Computed properties of Tl3CdSb (P21/m)

This crystal was modelled from In3SnBi (P21/m) by replacing Sn by Cd, then replacing In by Tl, then replacing Bi by Sb.

How was it computed?
The geometry is from PBEsol (our DFT code, 420 eV cutoff) under symmetry constraints. Values from the hybrid HSE06 (our DFT code), r2SCAN (GPAW) and the hybrid HISS (our DFT code) follow a separate relaxation.

Computing times, on virtual CPUs of a shared AMD EPYC server
Method | k-points | One run
PBEsol (our DFT code) | 6×6×3 | 70 s on 1 CPU
rMS-RPBEl (VASP) | 6×6×3 | not given
r2SCAN (GPAW) | 6×6×3 | not given
HSE06 (our DFT code) | 6×6×3 | 59 s on 6 CPUs
HISS (our DFT code) | 6×6×3 | 56 s on 6 CPUs
One run is the wall time to compute the 10-atom cell from scratch, at fixed geometry with those k-points, plus any analysis of its bands, orbitals and charges, which differs between methods.

PBEsol: This metal's shear constants change too much with the k-mesh or smearing to give. HSE06 tends to make a metal's bands too wide and its moments too large, so a GGA is often nearer to measurement. HISS tends to make a metal's bands too wide and its moments too large, so a GGA is often nearer to measurement. HISS is a doubly range-separated hybrid on PBE, with exact exchange only at middle range. The density of states is a broadened average over interpolated bands, and can be 20% or more from the value at the Fermi level itself.

What does the calculation predict?
Formation energy (eV/atom): PBEsol gives 0.050, HSE06 gives 0.058, r2SCAN gives 0.066
Volume per atom (Å³): PBEsol gives 27.23, HSE06 gives 28.90, r2SCAN gives 28.54, HISS gives 28.46
Density of states within 0.4 eV of E_F (states/eV per atom): PBEsol gives 0.43, HSE06 gives 0.39, r2SCAN gives 0.42, HISS gives 0.37

It has no band gap in PBEsol, and the states at the Fermi level are mainly Tl p and Sb p. It has none in HSE06 or HISS either. The machine-learned potential SevenNet-0 has no result, as it relaxes the crystal to another structure.

What is known of its stability?
In PBEsol it is unstable against its elements.

Where are the atoms?
{"space_group": "P21/m (No. 11)", "abc_angstrom": [5.297, 5.076, 10.439], "angles": [90, 104.08, 90], "sites": [["Tl", "2e", 0.0477, 0.25, 0.1028], ["Tl", "2e", 0.652, 0.25, 0.3135], ["Tl", "2e", 0.1542, 0.75, 0.3085], ["Cd", "2e", 0.2424, 0.25, 0.4962], ["Sb", "2e", 0.549, 0.75, 0.0926]]}